Relaxed structures: CdZn2Se3

Films of CdZn2Se3 with (11-20) faces were cut to different thicknesses. Each has the bulk's composition, and bare surfaces. Indices refer to the conventional cell of the ordered crystal (P3m1). On the cubic axes of the simpler crystal in which Zn and Cd aren't told apart, (11-20) is of the type {110}. The in-plane lattice was held at the bulk's, and all atoms relaxed.

CdZn2Se3 (P3m1), relaxed in LDA (GPAW):
{"group": "P3m1", "cell": {"a": 4.021, "c": 9.951}, "sites": [["Cd", "1a", 0, 0, 0.9947], ["Se", "1a", 0, 0, 0.7353], ["Se", "1b", "1/3", "2/3", 0.4173], ["Se", "1c", "2/3", "1/3", 0.1011], ["Zn", "1b", "1/3", "2/3", 0.6594], ["Zn", "1c", "2/3", "1/3", 0.3421]]}

The (11-20) surface of CdZn2Se3 (P3m1), 4.0 Å film, relaxed in LDA (GPAW):
12
Lattice="9.9535 0 0 0 6.9645 0 0 0 15.0187" pbc="T T F"
Se 8.85 5.66 6.147
Se 5.707 1.028 6.401
Se 2.47 3.237 6.382
Zn 6.74 6 7.146
Zn 3.518 1.299 7.239
Cd 0.087 3.669 7.207
Cd 0.087 0.187 7.811
Zn 3.518 4.782 7.779
Zn 6.74 2.517 7.873
Se 5.707 4.51 8.618
Se 2.47 6.72 8.636
Se 8.85 2.178 8.872

The (11-20) surface of CdZn2Se3 (P3m1), 6.1 Å film, relaxed in LDA (GPAW):
18
Lattice="9.9535 0 0 0 6.9645 0 0 0 17.0375" pbc="T T F"
Se 8.949 5.855 6.198
Se 5.771 1.124 6.435
Se 2.643 3.43 6.419
Cd 0.15 3.687 6.822
Zn 3.505 1.323 7.016
Zn 6.734 6 6.961
Zn 6.456 2.149 8.519
Se 8.88 2.208 8.519
Zn 3.287 4.45 8.519
Se 5.733 4.5 8.519
Cd 9.761 6.737 8.519
Se 2.45 6.763 8.519
Zn 3.505 1.323 10.021
Zn 6.734 6 10.076
Cd 0.15 3.687 10.215
Se 5.771 1.124 10.603
Se 2.643 3.43 10.619
Se 8.949 5.855 10.839

The (11-20) surface of CdZn2Se3 (P3m1), 8.1 Å film, relaxed in LDA (GPAW):
24
Lattice="9.9535 0 0 0 6.9645 0 0 0 19.0562" pbc="T T F"
Se 8.904 5.81 6.09
Se 5.791 1.136 6.441
Se 2.638 3.434 6.416
Cd 0.165 3.743 6.925
Zn 6.758 6.029 7.04
Zn 3.555 1.379 7.121
Cd 9.865 6.834 8.249
Zn 6.519 2.231 8.435
Zn 3.318 4.529 8.426
Se 8.928 2.249 8.603
Se 5.748 4.549 8.59
Se 2.509 6.83 8.601
Se 5.748 1.067 10.466
Se 2.509 3.348 10.455
Se 8.928 5.731 10.453
Zn 3.318 1.046 10.631
Zn 6.519 5.713 10.621
Cd 9.865 3.351 10.807
Zn 3.555 4.861 11.935
Zn 6.758 2.547 12.016
Cd 0.165 0.261 12.131
Se 5.791 4.618 12.615
Se 2.638 6.916 12.64
Se 8.904 2.328 12.966
